InPO3 (R32)

InPO3 was built from InVO3 (R32; itself made from In2O3 by substitution) by replacing V by P.

How was it computed?
The geometry is from PBE (420 eV cutoff) under symmetry constraints. Single-point runs followed with the hybrid HSEsol and r2SCAN.

Computing times, on virtual CPUs of a shared Intel Xeon (Granite Rapids) server
Method | k-points | One run
PBE | 8×8×8 | 97 s on 1 CPU
r2SCAN | 8×8×8 | 77 s on 1 CPU
HSEsol | 4×4×4 | 2 min on 2 CPUs
One run is the wall time to compute the 10-atom cell from scratch, at fixed geometry with those k-points, plus any analysis of its bands, orbitals and charges, which differs between methods.

A machine-learned potential finds that this structure, once disturbed, distorts and gains at least 548 meV per atom. The formation energy's elemental references include orthorhombic P.

Where are the atoms?
The crystal is trigonal (R32). Its primitive cell in JSON:
{"lattice_angstrom": [[0.0, -3.1316, 4.842], [2.7121, 1.5658, 4.842], [-2.7121, 1.5658, 4.842]], "species": ["O", "O", "O", "O", "O", "O", "P", "P", "In", "In"], "fractional": [[0.8143, 0.5, 0.1857], [0.5, 0.1857, 0.8143], [0.1857, 0.8143, 0.5], [0.7159, 0.0, 0.2841], [0.2841, 0.7159, 0.0], [0.0, 0.2841, 0.7159], [0.1023, 0.1023, 0.1023], [0.8977, 0.8977, 0.8977], [0.3947, 0.3947, 0.3947], [0.6053, 0.6053, 0.6053]]}

What is known of its stability?
At 0 K, PBE finds it unstable, with imaginary vibration at the zone centre (down to 411i cm⁻¹).

What does the calculation predict?
Property | PBE | HSEsol | r2SCAN
Band gap (eV) | 1.09 | 1.80 | 1.23
Formation energy (eV/atom) | −0.955 | n/a | n/a
Volume per atom (Å³) | 12.34 | n/a | n/a
Harmonic-mean electron mass (m_e) | 1.380 | n/a | 1.238

In PBE the gap is indirect; the valence edge is mainly O p and P s; the conduction edge is mainly P p and O p. The machine-learned potential CHGNet 0.3.0 has no result, as it relaxes the crystal to another structure.